Relaxed structures: Al3B5N8

Hydrostatic pressure was applied to Al3B5N8. The atoms and the lattice relaxed at each pressure.

Al3B5N8 (P-6m2), unstable to distortion according to a learned potential, relaxed in rev-vdW-DF2 (VASP):
{"group": "P-6m2", "cell": {"a": 2.775, "c": 27.141}, "sites": [["Al", "1b", 0, 0, 0.5], ["Al", "2g", 0, 0, 0.365], ["B", "1a", 0, 0, 0], ["B", "2g", 0, 0, 0.1206], ["B", "2g", 0, 0, 0.241], ["N", "1e", "2/3", "1/3", 0], ["N", "1f", "2/3", "1/3", 0.5], ["N", "2h", "1/3", "2/3", 0.1207], ["N", "2h", "1/3", "2/3", 0.3792], ["N", "2i", "2/3", "1/3", 0.2411]]}

Al3B5N8 (P-6m2), at 2 GPa, relaxed in r2SCAN+D3(BJ) (VASP):
{"group": "P-6m2", "cell": {"a": 2.767, "c": 26.125}, "sites": [["Al", "1b", 0, 0, 0.5], ["Al", "2g", 0, 0, 0.3676], ["B", "1a", 0, 0, 0], ["B", "2g", 0, 0, 0.1215], ["B", "2g", 0, 0, 0.2429], ["N", "1e", "2/3", "1/3", 0], ["N", "1f", "2/3", "1/3", 0.5], ["N", "2h", "1/3", "2/3", 0.1215], ["N", "2h", "1/3", "2/3", 0.3754], ["N", "2i", "2/3", "1/3", 0.2428]]}

Al3B5N8 (P-6m2), at 2 GPa, relaxed in rev-vdW-DF2 (VASP):
{"group": "P-6m2", "cell": {"a": 2.763, "c": 25.618}, "sites": [["Al", "1b", 0, 0, 0.5], ["Al", "2g", 0, 0, 0.3634], ["B", "1a", 0, 0, 0], ["B", "2g", 0, 0, 0.1208], ["B", "2g", 0, 0, 0.2409], ["N", "1e", "2/3", "1/3", 0], ["N", "1f", "2/3", "1/3", 0.5], ["N", "2h", "1/3", "2/3", 0.121], ["N", "2h", "1/3", "2/3", 0.3806], ["N", "2i", "2/3", "1/3", 0.2411]]}

Al3B5N8 (P-6m2), at 4 GPa, relaxed in r2SCAN+D3(BJ) (VASP):
{"group": "P-6m2", "cell": {"a": 2.746, "c": 25.121}, "sites": [["Al", "1b", 0, 0, 0.5], ["Al", "2g", 0, 0, 0.3649], ["B", "1a", 0, 0, 0], ["B", "2g", 0, 0, 0.1211], ["B", "2g", 0, 0, 0.2418], ["N", "1e", "2/3", "1/3", 0], ["N", "1f", "2/3", "1/3", 0.5], ["N", "2h", "1/3", "2/3", 0.1213], ["N", "2h", "1/3", "2/3", 0.3803], ["N", "2i", "2/3", "1/3", 0.242]]}

Al3B5N8 (P-6m2), at 4 GPa, relaxed in rev-vdW-DF2 (VASP):
{"group": "P-6m2", "cell": {"a": 2.753, "c": 24.655}, "sites": [["Al", "1b", 0, 0, 0.5], ["Al", "2g", 0, 0, 0.3624], ["B", "1a", 0, 0, 0], ["B", "2g", 0, 0, 0.1211], ["B", "2g", 0, 0, 0.2411], ["N", "1e", "2/3", "1/3", 0], ["N", "1f", "2/3", "1/3", 0.5], ["N", "2h", "1/3", "2/3", 0.1213], ["N", "2h", "1/3", "2/3", 0.3818], ["N", "2i", "2/3", "1/3", 0.2415]]}

Al3B5N8 (P-6m2), at 6 GPa, relaxed in r2SCAN+D3(BJ) (VASP):
{"group": "P-6m2", "cell": {"a": 2.737, "c": 24.401}, "sites": [["Al", "1b", 0, 0, 0.5], ["Al", "2g", 0, 0, 0.3638], ["B", "1a", 0, 0, 0], ["B", "2g", 0, 0, 0.1211], ["B", "2g", 0, 0, 0.2415], ["N", "1e", "2/3", "1/3", 0], ["N", "1f", "2/3", "1/3", 0.5], ["N", "2h", "1/3", "2/3", 0.1213], ["N", "2h", "1/3", "2/3", 0.3812], ["N", "2i", "2/3", "1/3", 0.2419]]}

Al3B5N8 (P-6m2), at 6 GPa, relaxed in rev-vdW-DF2 (VASP):
{"group": "P-6m2", "cell": {"a": 2.745, "c": 23.95}, "sites": [["Al", "1b", 0, 0, 0.5], ["Al", "2g", 0, 0, 0.3615], ["B", "1a", 0, 0, 0], ["B", "2g", 0, 0, 0.1212], ["B", "2g", 0, 0, 0.2411], ["N", "1e", "2/3", "1/3", 0], ["N", "1f", "2/3", "1/3", 0.5], ["N", "2h", "1/3", "2/3", 0.1215], ["N", "2h", "1/3", "2/3", 0.3827], ["N", "2i", "2/3", "1/3", 0.2416]]}

Al3B5N8 (P-6m2), at 8 GPa, relaxed in r2SCAN+D3(BJ) (VASP):
{"group": "P-6m2", "cell": {"a": 2.729, "c": 23.822}, "sites": [["Al", "1b", 0, 0, 0.5], ["Al", "2g", 0, 0, 0.3628], ["B", "1a", 0, 0, 0], ["B", "2g", 0, 0, 0.1211], ["B", "2g", 0, 0, 0.2414], ["N", "1e", "2/3", "1/3", 0], ["N", "1f", "2/3", "1/3", 0.5], ["N", "2h", "1/3", "2/3", 0.1214], ["N", "2h", "1/3", "2/3", 0.382], ["N", "2i", "2/3", "1/3", 0.2419]]}

Al3B5N8 (P-6m2), at 8 GPa, relaxed in rev-vdW-DF2 (VASP):
{"group": "P-6m2", "cell": {"a": 2.738, "c": 23.439}, "sites": [["Al", "1b", 0, 0, 0.5], ["Al", "2g", 0, 0, 0.3609], ["B", "1a", 0, 0, 0], ["B", "2g", 0, 0, 0.1212], ["B", "2g", 0, 0, 0.241], ["N", "1e", "2/3", "1/3", 0], ["N", "1f", "2/3", "1/3", 0.5], ["N", "2h", "1/3", "2/3", 0.1215], ["N", "2h", "1/3", "2/3", 0.3832], ["N", "2i", "2/3", "1/3", 0.2416]]}
